Relaxed structures: AgAl

Films of AgAl with (100) faces were cut to different thicknesses. Each has the bulk's composition, and bare surfaces. Indices refer to the conventional cell of the ordered crystal (P4/mmm). On the cubic axes of the simpler crystal in which Al and Ag aren't told apart, (100) is of the type {110}. The in-plane lattice was held at the bulk's, and all atoms relaxed.

AgAl (P4/mmm), relaxed in r2SCAN:
{"group": "P4/mmm", "cell": {"a": 2.843, "c": 16.439}, "sites": [["Ag", "1a", 0, 0, 0], ["Ag", "1b", 0, 0, 0.5], ["Ag", "2h", 0.5, 0.5, 0.1317], ["Al", "2g", 0, 0, 0.2519], ["Al", "2h", 0.5, 0.5, 0.3749]]}

AgAl (P4/mmm), relaxed in PBEsol:
{"group": "P4/mmm", "cell": {"a": 2.845, "c": 16.165}, "sites": [["Ag", "1a", 0, 0, 0], ["Ag", "1b", 0, 0, 0.5], ["Ag", "2h", 0.5, 0.5, 0.1301], ["Al", "2g", 0, 0, 0.2495], ["Al", "2h", 0.5, 0.5, 0.3756]]}

The (100) surface of AgAl (P4/mmm), 4.3 Å film, relaxed in r2SCAN:
12
Lattice="2.8426 0 0 0 16.4432 0 0 0 15.8448" pbc="T T F"
Ag 1.421 2.151 6.531
Al 1.421 6.122 6.534
Al 1.421 10.321 6.534
Ag 1.421 14.292 6.531
Ag 0 0 7.922
Al 0 4.081 7.922
Ag 0 8.222 7.922
Al 0 12.362 7.922
Ag 1.421 2.151 9.314
Al 1.421 6.122 9.311
Al 1.421 10.321 9.311
Ag 1.421 14.292 9.314

The (100) surface of AgAl (P4/mmm), 4.3 Å film, relaxed in PBEsol:
12
Lattice="2.845 0 0 0 16.1654 0 0 0 15.8448" pbc="T T F"
Ag 1.422 2.094 6.534
Al 1.422 6.022 6.521
Al 1.422 10.144 6.521
Ag 1.422 14.071 6.534
Ag 0 0 7.922
Al 0 3.972 7.922
Ag 0 8.083 7.922
Al 0 12.193 7.922
Ag 1.422 2.094 9.311
Al 1.422 6.022 9.324
Al 1.422 10.144 9.324
Ag 1.422 14.071 9.311

The (100) surface of AgAl (P4/mmm), 7.1 Å film, relaxed in r2SCAN:
20
Lattice="2.8426 0 0 0 16.4432 0 0 0 18.6897" pbc="T T F"
Ag 1.421 2.126 6.579
Ag 1.421 14.317 6.579
Al 1.421 6.096 6.708
Al 1.421 10.347 6.708
Ag 0 8.222 7.78
Ag 0 0 7.859
Al 0 4.064 7.915
Al 0 12.38 7.915
Ag 1.421 2.105 9.345
Al 1.421 6.219 9.345
Al 1.421 10.224 9.345
Ag 1.421 14.338 9.345
Ag 0 0 10.831
Al 0 4.064 10.775
Al 0 12.38 10.775
Ag 0 8.222 10.91
Al 1.421 6.096 11.982
Al 1.421 10.347 11.982
Ag 1.421 2.126 12.11
Ag 1.421 14.317 12.11

The (100) surface of AgAl (P4/mmm), 7.1 Å film, relaxed in PBEsol:
20
Lattice="2.845 0 0 0 16.1654 0 0 0 18.6897" pbc="T T F"
Ag 1.422 2.063 6.561
Ag 1.422 14.102 6.561
Al 1.422 5.973 6.699
Al 1.422 10.192 6.699
Ag 0 8.083 7.774
Ag 0 0 7.864
Al 0 3.933 7.901
Al 0 12.233 7.901
Ag 1.422 2.042 9.345
Al 1.422 6.134 9.345
Al 1.422 10.032 9.345
Ag 1.422 14.123 9.345
Ag 0 0 10.826
Al 0 3.933 10.789
Al 0 12.233 10.789
Ag 0 8.083 10.916
Al 1.422 5.973 11.991
Al 1.422 10.192 11.991
Ag 1.422 2.063 12.129
Ag 1.422 14.102 12.129

The (100) surface of AgAl (P4/mmm), 10.0 Å film, relaxed in r2SCAN:
28
Lattice="2.8426 0 0 0 16.4432 0 0 0 21.5345" pbc="T T F"
Ag 1.421 2.177 6.585
Al 1.421 6.101 6.619
Al 1.421 10.343 6.619
Ag 1.421 14.266 6.585
Ag 0 8.222 7.731
Ag 0 0 7.825
Al 0 4.131 7.942
Al 0 12.312 7.942
Ag 1.421 2.157 9.374
Al 1.421 6.209 9.367
Al 1.421 10.234 9.367
Ag 1.421 14.286 9.374
Ag 0 0 10.767
Al 0 4.179 10.767
Ag 0 8.222 10.767
Al 0 12.264 10.767
Ag 1.421 2.157 12.161
Al 1.421 6.209 12.167
Al 1.421 10.234 12.167
Ag 1.421 14.286 12.161
Al 0 4.131 13.593
Al 0 12.312 13.593
Ag 0 0 13.709
Ag 0 8.222 13.803
Ag 1.421 2.177 14.95
Al 1.421 6.101 14.916
Al 1.421 10.343 14.916
Ag 1.421 14.266 14.95

The (100) surface of AgAl (P4/mmm), 10.0 Å film, relaxed in PBEsol:
28
Lattice="2.845 0 0 0 16.1654 0 0 0 21.5345" pbc="T T F"
Ag 1.422 2.097 6.568
Al 1.422 5.991 6.588
Al 1.422 10.174 6.588
Ag 1.422 14.069 6.568
Ag 0 8.083 7.721
Ag 0 0 7.854
Al 0 3.988 7.9
Al 0 12.178 7.9
Ag 1.422 2.099 9.372
Al 1.422 6.117 9.356
Al 1.422 10.049 9.356
Ag 1.422 14.067 9.372
Ag 0 0 10.767
Al 0 4.054 10.767
Ag 0 8.083 10.767
Al 0 12.112 10.767
Ag 1.422 2.099 12.162
Al 1.422 6.117 12.178
Al 1.422 10.049 12.178
Ag 1.422 14.067 12.162
Al 0 3.988 13.634
Al 0 12.178 13.634
Ag 0 0 13.68
Ag 0 8.083 13.813
Al 1.422 5.991 14.947
Al 1.422 10.174 14.947
Ag 1.422 2.097 14.967
Ag 1.422 14.069 14.967

The (100) surface of AgAl (P4/mmm), 12.8 Å film, relaxed in r2SCAN:
36
Lattice="2.8426 0 0 0 16.4432 0 0 0 24.3794" pbc="T T F"
Ag 1.421 2.105 6.552
Ag 1.421 14.339 6.552
Al 1.421 6.085 6.682
Al 1.421 10.358 6.682
Ag 0 8.222 7.645
Ag 0 0 7.855
Al 0 4.047 7.867
Al 0 12.396 7.867
Ag 1.421 2.154 9.381
Al 1.421 6.187 9.39
Al 1.421 10.256 9.39
Ag 1.421 14.289 9.381
Ag 0 8.222 10.73
Ag 0 0 10.761
Al 0 4.15 10.771
Al 0 12.294 10.771
Ag 1.421 2.18 12.19
Al 1.421 6.183 12.19
Al 1.421 10.261 12.19
Ag 1.421 14.263 12.19
Ag 0 0 13.618
Al 0 4.15 13.609
Ag 0 8.222 13.649
Al 0 12.294 13.609
Ag 1.421 2.154 14.998
Al 1.421 6.187 14.989
Al 1.421 10.256 14.989
Ag 1.421 14.289 14.998
Ag 0 0 16.524
Al 0 4.047 16.513
Al 0 12.396 16.513
Ag 0 8.222 16.734
Al 1.421 6.085 17.697
Al 1.421 10.358 17.697
Ag 1.421 2.105 17.827
Ag 1.421 14.339 17.827

The (100) surface of AgAl (P4/mmm), 12.8 Å film, relaxed in PBEsol:
36
Lattice="2.845 0 0 0 16.1654 0 0 0 24.3794" pbc="T T F"
Ag 1.422 1.979 6.525
Ag 1.422 14.187 6.525
Al 1.422 5.966 6.673
Al 1.422 10.2 6.673
Ag 0 8.083 7.658
Al 0 3.877 7.8
Al 0 12.288 7.8
Ag 0 0 7.919
Ag 1.422 2.104 9.382
Al 1.422 6.105 9.379
Al 1.422 10.06 9.379
Ag 1.422 14.061 9.382
Ag 0 8.083 10.736
Ag 0 0 10.773
Al 0 4.041 10.761
Al 0 12.125 10.761
Ag 1.422 2.123 12.19
Al 1.422 6.101 12.19
Al 1.422 10.065 12.19
Ag 1.422 14.043 12.19
Ag 0 0 13.607
Al 0 4.041 13.618
Ag 0 8.083 13.643
Al 0 12.125 13.618
Ag 1.422 2.104 14.997
Al 1.422 6.105 15.001
Al 1.422 10.06 15.001
Ag 1.422 14.061 14.997
Ag 0 0 16.461
Al 0 3.877 16.58
Al 0 12.288 16.58
Ag 0 8.083 16.721
Al 1.422 5.966 17.707
Al 1.422 10.2 17.707
Ag 1.422 1.979 17.854
Ag 1.422 14.187 17.854
